LiCoAl2 (Fm-3m)

This crystal was modelled from FeNiAl2 (Fm-3m) by replacing Ni by Co, then replacing Fe by Li.

The geometry is from PBE (420 eV cutoff) under symmetry constraints. Values from the machine-learned potential MACE-MPA-0 and r2SCAN follow a separate relaxation.

Computing times, on virtual CPUs of a shared Intel Xeon (Granite Rapids) server
Method | k-points | One run
PBE | 11×11×11 | 9.6 s on 1 CPU
r2SCAN | 11×11×11 | 10 s on 1 CPU
MACE-MPA-0 | n/a | under 1 s on 1 CPU
One run is the wall time to compute the 4-atom cell from scratch, at fixed geometry with those k-points, plus any analysis of its bands, orbitals and charges, which differs between methods.

The density of states is a broadened average over interpolated bands, and can be 20% or more from the value at the Fermi level itself. The properties listed below are for a state with no moment on Co. The Fermi velocity is from interpolated bands, which at times puts it 10 to 20% too low.

{"space_group": "Fm-3m (No. 225)", "abc_angstrom": [5.86, 5.86, 5.86], "angles": [90, 90, 90], "sites": [["Al", "8c", 0.25, 0.25, 0.25], ["Li", "4b", 0, 0, 0.5], ["Co", "4a", 0, 0, 0]]}

Formation energy (eV/atom): PBE gives −0.380, MACE-MPA-0 gives −0.396, r2SCAN gives −0.320
Volume per atom (Å³): PBE gives 12.57, MACE-MPA-0 gives 12.42, r2SCAN gives 12.27
Bulk modulus (GPa): PBE gives 109, MACE-MPA-0 gives 105, r2SCAN gives 119
Density of states at E_F (states/eV per atom): PBE gives 0.56, r2SCAN gives 0.53
Shear modulus (GPa): PBE gives 70, MACE-MPA-0 gives 71, r2SCAN gives 78
Debye temperature from elasticity (K): PBE gives 597, MACE-MPA-0 gives 598, r2SCAN gives 628
Highest phonon at Γ (cm⁻¹): PBE gives 480, MACE-MPA-0 gives 467, r2SCAN gives 504
Mean Fermi velocity (10⁵ m/s): PBE gives 5.2, r2SCAN gives 5.4

It has no band gap in PBE, and the states at the Fermi level are mainly Co d and Al p.

At 0 K, PBE finds no imaginary vibration at the zone centre.